Relaxed structures: MgSnCTe

Films of MgSnCTe with (11-20) faces were cut to different thicknesses. Each has the bulk's composition, and bare surfaces. Indices refer to the conventional cell of the ordered crystal (R3m). The in-plane lattice was held at the bulk's, and all atoms relaxed.

MgSnCTe (R3m), relaxed in PBE (VASP):
{"group": "R3m", "cell": {"a": 3.882, "c": 21.515}, "sites": [["C", "3a", 0, 0, 0.5001], ["Mg", "3a", 0, 0, 0.6015], ["Sn", "3a", 0, 0, 0.1421], ["Te", "3a", 0, 0, 0.0063]]}

The (11-20) surface of MgSnCTe (R3m), 3.9 Å film, relaxed in PBE (VASP):
8
Lattice="7.5139 -0.0009 0 -2.0053 6.4186 0 0 0 14.9407" pbc="T T F"
Te -0.813 3.245 5.952
C 2.006 6.196 6.879
Mg 5.846 0.809 7.044
Sn 1.598 4.19 7.204
Sn 2.601 0.981 7.736
Mg 4.843 4.018 7.897
C 3.009 2.987 8.062
Te 0.19 0.036 8.988

The (11-20) surface of MgSnCTe (R3m), 5.8 Å film, relaxed in PBE (VASP):
12
Lattice="7.5139 -0.0009 0 -2.0053 6.4186 0 0 0 16.8814" pbc="T T F"
Te 5.53 3.374 5.665
Mg 5.662 0.839 6.524
Sn 2.457 4.006 6.474
C 2.313 6.107 7.761
Te 0.165 0.147 8.441
Sn 2.767 1.147 8.441
C 2.98 3.22 8.441
Mg 5.108 3.736 8.441
C 2.313 6.107 9.121
Mg 5.662 0.839 10.358
Sn 2.457 4.006 10.407
Te 5.53 3.374 11.217

The (11-20) surface of MgSnCTe (R3m), 7.8 Å film, relaxed in PBE (VASP):
16
Lattice="7.5139 -0.0009 0 -2.0053 6.4186 0 0 0 18.822" pbc="T T F"
Te -0.952 3.37 5.772
Mg 5.797 0.791 6.513
C 1.949 6.253 6.888
Sn 1.613 4.194 6.991
Mg 4.949 3.824 8.157
Te 0.115 0.075 8.423
C 2.85 3.107 8.414
Sn 2.96 0.849 8.468
Te -0.888 3.284 10.399
Sn 1.957 4.058 10.354
C 1.847 6.316 10.408
Mg 5.952 0.615 10.665
Sn 2.616 0.984 11.831
C 2.952 3.044 11.934
Mg 4.794 4 12.309
Te 0.05 0.16 13.05
